Relaxed structures: Ta6CN2

In Ta6CN2, every Ta atom was replaced by V or Nb. Each began in the structure of Ta6CN2, and the atoms and the lattice relaxed within its symmetry.

Ta6CN2 (P312), relaxed in vdW-DF3-opt2 (Quantum ESPRESSO):
{"group": "P312", "cell": {"a": 5.317, "c": 4.923}, "sites": [["C", "1d", "1/3", "2/3", 0.5], ["N", "1a", 0, 0, 0], ["N", "1f", "2/3", "1/3", 0.5], ["Ta", "6l", 0.3363, 0.0007, 0.7543]]}

Ta6CN2 (P312), relaxed in BEEF-vdW (VASP):
{"group": "P312", "cell": {"a": 5.349, "c": 4.95}, "sites": [["C", "1d", "1/3", "2/3", 0.5], ["N", "1a", 0, 0, 0], ["N", "1f", "2/3", "1/3", 0.5], ["Ta", "6l", 0.3361, 0.0001, 0.7543]]}

Ta6CN2 (P312), relaxed in r2SCAN+SOC (our DFT code):
{"group": "P312", "cell": {"a": 5.321, "c": 4.918}, "sites": [["C", "1d", "1/3", "2/3", 0.5], ["N", "1a", 0, 0, 0], ["N", "1f", "2/3", "1/3", 0.5], ["Ta", "6l", 0.3364, 0.0006, 0.7544]]}

Ta6CN2 (P312), relaxed in HSE12 (our DFT code):
{"group": "P312", "cell": {"a": 5.308, "c": 4.904}, "sites": [["C", "1d", "1/3", "2/3", 0.5], ["N", "1a", 0, 0, 0], ["N", "1f", "2/3", "1/3", 0.5], ["Ta", "6l", 0.3368, 0.0007, 0.7544]]}

Ta6CN2 (P312), relaxed in HSE06 (our DFT code):
{"group": "P312", "cell": {"a": 5.312, "c": 4.91}, "sites": [["C", "1d", "1/3", "2/3", 0.5], ["N", "1a", 0, 0, 0], ["N", "1f", "2/3", "1/3", 0.5], ["Ta", "6l", 0.3367, 0.0007, 0.7543]]}

Ta6CN2 (P312), relaxed in LDA (SIESTA):
{"group": "P312", "cell": {"a": 5.262, "c": 4.873}, "sites": [["C", "1d", "1/3", "2/3", 0.5], ["N", "1a", 0, 0, 0], ["N", "1f", "2/3", "1/3", 0.5], ["Ta", "6l", 0.3362, 0.0009, 0.7541]]}

V6CN2 (P312), relaxed in r2SCAN (our DFT code):
{"group": "P312", "cell": {"a": 4.917, "c": 4.496}, "sites": [["C", "1d", "1/3", "2/3", 0.5], ["N", "1a", 0, 0, 0], ["N", "1f", "2/3", "1/3", 0.5], ["V", "6l", 0.3409, 0.0035, 0.7566]]}

V6CN2 (P312), relaxed in BEEF-vdW (VASP):
{"group": "P312", "cell": {"a": 4.946, "c": 4.529}, "sites": [["C", "1d", "1/3", "2/3", 0.5], ["N", "1a", 0, 0, 0], ["N", "1f", "2/3", "1/3", 0.5], ["V", "6l", 0.3398, 0.003, 0.7556]]}

V6CN2 (P312), relaxed in r2SCAN+SOC (our DFT code):
{"group": "P312", "cell": {"a": 4.917, "c": 4.496}, "sites": [["C", "1d", "1/3", "2/3", 0.5], ["N", "1a", 0, 0, 0], ["N", "1f", "2/3", "1/3", 0.5], ["V", "6l", 0.341, 0.0035, 0.7566]]}

V6CN2 (P312), relaxed in HSE12 (our DFT code):
{"group": "P312", "cell": {"a": 4.884, "c": 4.421}, "sites": [["C", "1d", "1/3", "2/3", 0.5], ["N", "1a", 0, 0, 0], ["N", "1f", "2/3", "1/3", 0.5], ["V", "6l", 0.3454, 0.0039, 0.7602]]}

V6CN2 (P312), relaxed in HSE06 (our DFT code):
{"group": "P312", "cell": {"a": 4.89, "c": 4.44}, "sites": [["C", "1d", "1/3", "2/3", 0.5], ["N", "1a", 0, 0, 0], ["N", "1f", "2/3", "1/3", 0.5], ["V", "6l", 0.3441, 0.0038, 0.759]]}

Nb6CN2 (P312), relaxed in vdW-DF3-opt2 (Quantum ESPRESSO):
{"group": "P312", "cell": {"a": 5.328, "c": 4.952}, "sites": [["C", "1d", "1/3", "2/3", 0.5], ["N", "1a", 0, 0, 0], ["N", "1f", "2/3", "1/3", 0.5], ["Nb", "6l", 0.3364, 0.0018, 0.7524]]}

Nb6CN2 (P312), relaxed in BEEF-vdW (VASP):
{"group": "P312", "cell": {"a": 5.354, "c": 4.977}, "sites": [["C", "1d", "1/3", "2/3", 0.5], ["N", "1a", 0, 0, 0], ["N", "1f", "2/3", "1/3", 0.5], ["Nb", "6l", 0.3363, 0.0013, 0.7522]]}

Nb6CN2 (P312), relaxed in r2SCAN+SOC (our DFT code):
{"group": "P312", "cell": {"a": 5.343, "c": 4.96}, "sites": [["C", "1d", "1/3", "2/3", 0.5], ["N", "1a", 0, 0, 0], ["N", "1f", "2/3", "1/3", 0.5], ["Nb", "6l", 0.3368, 0.0017, 0.7528]]}

Nb6CN2 (P312), relaxed in HSE12 (our DFT code):
{"group": "P312", "cell": {"a": 5.305, "c": 4.926}, "sites": [["C", "1d", "1/3", "2/3", 0.5], ["N", "1a", 0, 0, 0], ["N", "1f", "2/3", "1/3", 0.5], ["Nb", "6l", 0.3377, 0.0019, 0.7531]]}

Nb6CN2 (P312), relaxed in HSE06 (our DFT code):
{"group": "P312", "cell": {"a": 5.311, "c": 4.932}, "sites": [["C", "1d", "1/3", "2/3", 0.5], ["N", "1a", 0, 0, 0], ["N", "1f", "2/3", "1/3", 0.5], ["Nb", "6l", 0.3373, 0.0018, 0.7527]]}

Nb6CN2 (P312), relaxed in LDA (SIESTA):
{"group": "P312", "cell": {"a": 5.286, "c": 4.911}, "sites": [["C", "1d", "1/3", "2/3", 0.5], ["N", "1a", 0, 0, 0], ["N", "1f", "2/3", "1/3", 0.5], ["Nb", "6l", 0.3364, 0.002, 0.7524]]}

V6CN2 (P312), held on the lattice of Ta6CN2, relaxed in r2SCAN (our DFT code):
{"group": "P312", "cell": {"a": 5.324, "c": 4.92}, "sites": [["C", "1d", "1/3", "2/3", 0.5], ["N", "1a", 0, 0, 0], ["N", "1f", "2/3", "1/3", 0.5], ["V", "6l", 0.3309, 0.0042, 0.7356]]}

V6CN2 (P312), held on the lattice of Ta6CN2, relaxed in BEEF-vdW (VASP):
{"group": "P312", "cell": {"a": 5.349, "c": 4.951}, "sites": [["C", "1d", "1/3", "2/3", 0.5], ["N", "1a", 0, 0, 0], ["N", "1f", "2/3", "1/3", 0.5], ["V", "6l", 0.3283, 0.0032, 0.7331]]}

V6CN2 (P312), held on the lattice of Ta6CN2, relaxed in r2SCAN+SOC (our DFT code):
{"group": "P312", "cell": {"a": 5.321, "c": 4.917}, "sites": [["C", "1d", "1/3", "2/3", 0.5], ["N", "1a", 0, 0, 0], ["N", "1f", "2/3", "1/3", 0.5], ["V", "6l", 0.3329, 0.0043, 0.7377]]}

V6CN2 (P312), held on the lattice of Ta6CN2, relaxed in HSE12 (our DFT code):
{"group": "P312", "cell": {"a": 5.308, "c": 4.904}, "sites": [["C", "1d", "1/3", "2/3", 0.5], ["N", "1a", 0, 0, 0], ["N", "1f", "2/3", "1/3", 0.5], ["V", "6l", 0.3521, 0.0071, 0.7511]]}

V6CN2 (P312), held on the lattice of Ta6CN2, relaxed in HSE06 (our DFT code):
{"group": "P312", "cell": {"a": 5.313, "c": 4.909}, "sites": [["C", "1d", "1/3", "2/3", 0.5], ["N", "1a", 0, 0, 0], ["N", "1f", "2/3", "1/3", 0.5], ["V", "6l", 0.3489, 0.007, 0.7486]]}
